Relaxed structures: BiSbSTe2

Sheets with different numbers of (0001) layers were taken from layered BiSbSTe2, stacked as in the bulk. Each sheet stands free in vacuum, and its atoms and in-plane lattice relaxed.

BiSbSTe2 (R3m), relaxed in PBE+D3(BJ) (Quantum ESPRESSO):
{"group": "R3m", "cell": {"a": 4.197, "c": 28.818}, "sites": [["Bi", "3a", 0, 0, 0.5974], ["S", "3a", 0, 0, 0.7859], ["Sb", "3a", 0, 0, 0.4079], ["Te", "3a", 0, 0, 0.0074], ["Te", "3a", 0, 0, 0.2013]]}
